Relaxed structures: Cu3Nb2O8

The amount of Cl in Cu3Nb2O8 was varied, by putting it in place of one O atom (site 3 of 4) in cells of 26 and 13 atoms. In each cell the atoms and the lattice relaxed.

Cl substituting for O (site 3 of 4) in Cu3Nb2O8 (P-1), 6.25% Cl, spin-polarized, not the ground state, relaxed in r2SCAN:
26
Lattice="-3.0887 5.0851 0.0718 -1.3206 -3.4691 5.7577 6.2198 1.6445 5.8363" pbc="T T T"
Cu -0.06 0.153 0.057
O -0.715 1.633 1.087
Nb 0.045 3.005 2.041
O -1.414 4.363 2.208
O -1.004 -0.579 3.442
O 1.195 4.441 3.572
O -0.751 2.456 3.728
Nb -2.372 3.855 3.877
Cu -1.782 0.945 4.399
Cu 3.463 0.77 4.533
O 1.528 0.063 4.838
O 2.532 2.402 5.181
O -2.798 2.53 5.279
Cu 0.919 1.644 5.822
O -0.697 0.821 6.418
O 4.56 0.871 6.444
O 0.34 3.243 6.808
Cu -1.578 2.447 7.1
Cu 3.692 2.396 7.301
Nb 4.215 -0.56 7.816
O 0.585 -1.229 8.011
O 2.571 0.873 8.005
O 2.865 3.887 8.211
Nb 1.454 -0.03 9.288
O 3.244 -1.136 9.399
Cl 2.596 1.492 10.957

Cl substituting for O (site 3 of 4) in Cu3Nb2O8 (P-1), 6.25% Cl, spin-polarized, not the ground state, relaxed in PBEsol:
26
Lattice="-3.0989 5.0645 0.0418 -1.3057 -3.4773 5.7617 6.1934 1.5752 5.8064" pbc="T T T"
Cu -0.065 0.146 0.048
O -0.726 1.618 1.068
Nb 0.05 2.986 2.026
O -1.416 4.332 2.173
O -1.015 -0.612 3.427
O 1.173 4.376 3.541
O -0.776 2.42 3.698
Nb -2.383 3.797 3.824
Cu -1.795 0.909 4.366
Cu 3.444 0.732 4.499
O 1.529 0.041 4.806
O 2.517 2.362 5.174
O -2.798 2.49 5.255
Cu 0.907 1.6 5.791
O -0.697 0.772 6.379
O 4.525 0.801 6.396
O 0.311 3.171 6.787
Cu -1.587 2.384 7.055
Cu 3.67 2.332 7.271
Nb 4.203 -0.594 7.808
O 0.589 -1.281 7.977
O 2.577 0.818 7.999
O 2.848 3.825 8.165
Nb 1.457 -0.105 9.266
O 3.228 -1.193 9.389
Cl 2.59 1.405 10.935

Cl substituting for O (site 3 of 4) in Cu3Nb2O8 (P-1), 12.5% Cl, spin-polarized, not the ground state, relaxed in r2SCAN:
13
Lattice="5.3571 -0.0874 0.0018 2.143 5.1717 0.1927 0.8812 1.7837 5.8878" pbc="T T T"
Cu 5.292 0.178 0.121
O 5.814 4.397 0.723
O 4.576 1.687 1.114
Cu 2.732 0.811 1.376
Nb 5.384 3.018 2.137
O 1.843 2.278 2.422
O 3.87 4.4 2.352
O 6.467 4.387 3.426
O 4.435 2.37 3.717
Nb 2.734 3.515 3.73
Cu 6.214 5.716 4.767
Cl 3.886 5.404 5.121
O 2.398 2.958 5.49

Cl substituting for O (site 3 of 4) in Cu3Nb2O8 (P-1), 12.5% Cl, spin-polarized, not the ground state, relaxed in PBEsol:
13
Lattice="5.3359 -0.1137 0.0045 2.1088 5.1395 0.1813 0.8714 1.7589 5.8584" pbc="T T T"
Cu 5.27 0.152 0.113
O 5.76 4.337 0.685
O 4.543 1.651 1.104
Cu 2.698 0.799 1.345
Nb 5.357 2.978 2.129
O 1.819 2.253 2.41
O 3.852 4.36 2.355
O 6.423 4.326 3.405
O 4.391 2.317 3.702
Nb 2.72 3.473 3.711
Cu 6.156 5.647 4.726
Cl 3.856 5.361 5.095
O 2.388 2.939 5.488
